Relaxed structures: Ca2WInO6

Hydrostatic pressure was applied to Ca2WInO6. The atoms and the lattice relaxed at each pressure.

Ca2WInO6 (Fm-3m), unstable to distortion according to a learned potential, relaxed in TM (VASP):
{"group": "Fm-3m", "cell": {"a": 8.086}, "sites": [["Ca", "8c", 0.25, 0.25, 0.25], ["In", "4a", 0, 0, 0], ["O", "24e", 0, 0, 0.2589], ["W", "4b", 0, 0, 0.5]]}

Ca2WInO6 (Fm-3m), at 2 GPa, relaxed in r2SCAN (VASP):
{"group": "Fm-3m", "cell": {"a": 8.036}, "sites": [["Ca", "8c", 0.25, 0.25, 0.25], ["In", "4a", 0, 0, 0], ["O", "24e", 0, 0, 0.2588], ["W", "4b", 0, 0, 0.5]]}

Ca2WInO6 (Fm-3m), at 2 GPa, relaxed in PBEsol (GPAW):
{"group": "Fm-3m", "cell": {"a": 8.007}, "sites": [["Ca", "8c", 0.25, 0.25, 0.25], ["In", "4a", 0, 0, 0], ["O", "24e", 0, 0, 0.2589], ["W", "4b", 0, 0, 0.5]]}

Ca2WInO6 (Fm-3m), at 2 GPa, relaxed in TM (VASP):
{"group": "Fm-3m", "cell": {"a": 8.054}, "sites": [["Ca", "8c", 0.25, 0.25, 0.25], ["In", "4a", 0, 0, 0], ["O", "24e", 0, 0, 0.2587], ["W", "4b", 0, 0, 0.5]]}

Ca2WInO6 (Fm-3m), at 4 GPa, relaxed in r2SCAN (VASP):
{"group": "Fm-3m", "cell": {"a": 8.008}, "sites": [["Ca", "8c", 0.25, 0.25, 0.25], ["In", "4a", 0, 0, 0], ["O", "24e", 0, 0, 0.2586], ["W", "4b", 0, 0, 0.5]]}

Ca2WInO6 (Fm-3m), at 4 GPa, relaxed in PBEsol (GPAW):
{"group": "Fm-3m", "cell": {"a": 7.978}, "sites": [["Ca", "8c", 0.25, 0.25, 0.25], ["In", "4a", 0, 0, 0], ["O", "24e", 0, 0, 0.2587], ["W", "4b", 0, 0, 0.5]]}

Ca2WInO6 (Fm-3m), at 4 GPa, relaxed in TM (VASP):
{"group": "Fm-3m", "cell": {"a": 8.024}, "sites": [["Ca", "8c", 0.25, 0.25, 0.25], ["In", "4a", 0, 0, 0], ["O", "24e", 0, 0, 0.2584], ["W", "4b", 0, 0, 0.5]]}

Ca2WInO6 (Fm-3m), at 6 GPa, relaxed in r2SCAN (VASP):
{"group": "Fm-3m", "cell": {"a": 7.98}, "sites": [["Ca", "8c", 0.25, 0.25, 0.25], ["In", "4a", 0, 0, 0], ["O", "24e", 0, 0, 0.2584], ["W", "4b", 0, 0, 0.5]]}

Ca2WInO6 (Fm-3m), at 6 GPa, relaxed in PBEsol (GPAW):
{"group": "Fm-3m", "cell": {"a": 7.95}, "sites": [["Ca", "8c", 0.25, 0.25, 0.25], ["In", "4a", 0, 0, 0], ["O", "24e", 0, 0, 0.2585], ["W", "4b", 0, 0, 0.5]]}

Ca2WInO6 (Fm-3m), at 6 GPa, relaxed in TM (VASP):
{"group": "Fm-3m", "cell": {"a": 7.993}, "sites": [["Ca", "8c", 0.25, 0.25, 0.25], ["In", "4a", 0, 0, 0], ["O", "24e", 0, 0, 0.2582], ["W", "4b", 0, 0, 0.5]]}

Ca2WInO6 (Fm-3m), at 8 GPa, relaxed in r2SCAN (VASP):
{"group": "Fm-3m", "cell": {"a": 7.954}, "sites": [["Ca", "8c", 0.25, 0.25, 0.25], ["In", "4a", 0, 0, 0], ["O", "24e", 0, 0, 0.2582], ["W", "4b", 0, 0, 0.5]]}

Ca2WInO6 (Fm-3m), at 8 GPa, relaxed in PBEsol (GPAW):
{"group": "Fm-3m", "cell": {"a": 7.923}, "sites": [["Ca", "8c", 0.25, 0.25, 0.25], ["In", "4a", 0, 0, 0], ["O", "24e", 0, 0, 0.2583], ["W", "4b", 0, 0, 0.5]]}

Ca2WInO6 (Fm-3m), at 8 GPa, relaxed in TM (VASP):
{"group": "Fm-3m", "cell": {"a": 7.967}, "sites": [["Ca", "8c", 0.25, 0.25, 0.25], ["In", "4a", 0, 0, 0], ["O", "24e", 0, 0, 0.2581], ["W", "4b", 0, 0, 0.5]]}
